Relaxed structures: SrFeO3

In SrFeO3, the spins of the Fe atoms were started parallel, alternating in sign from one plane of Fe to the next, or absent. Indices refer to the conventional cell of the ordered crystal (Pm-3m). The atoms, the lattice and the sizes of the moments relaxed in each state.

SrFeO3 (Pm-3m), spins ferromagnetic, relaxed in PBE (VASP):
{"group": "Pm-3m", "cell": {"a": 3.85}, "sites": [["Fe", "1b", 0.5, 0.5, 0.5], ["O", "3c", 0, 0.5, 0.5], ["Sr", "1a", 0, 0, 0]]}

SrFeO3 (started in Pm-3m), spins alternating (001) planes, relaxed in PBE (VASP):
{"group": "P4/mmm", "cell": {"a": 3.873, "c": 3.821}, "sites": [["Fe", "1d", 0.5, 0.5, 0.5], ["O", "1c", 0.5, 0.5, 0], ["O", "2e", 0, 0.5, 0.5], ["Sr", "1a", 0, 0, 0]]}

SrFeO3 (started in Pm-3m), spins alternating (110) planes, relaxed in PBE (VASP):
{"group": "P4/mmm", "cell": {"a": 3.869, "c": 3.854}, "sites": [["Fe", "1d", 0.5, 0.5, 0.5], ["O", "1c", 0.5, 0.5, 0], ["O", "2e", 0, 0.5, 0.5], ["Sr", "1a", 0, 0, 0]]}

SrFeO3 (Pm-3m), spins alternating (111) planes, relaxed in PBE (VASP):
{"group": "Pm-3m", "cell": {"a": 3.862}, "sites": [["Fe", "1b", 0.5, 0.5, 0.5], ["O", "3c", 0, 0.5, 0.5], ["Sr", "1a", 0, 0, 0]]}

SrFeO3 (Pm-3m), no spin, relaxed in PBE (VASP):
{"group": "Pm-3m", "cell": {"a": 3.806}, "sites": [["Fe", "1b", 0.5, 0.5, 0.5], ["O", "3c", 0, 0.5, 0.5], ["Sr", "1a", 0, 0, 0]]}
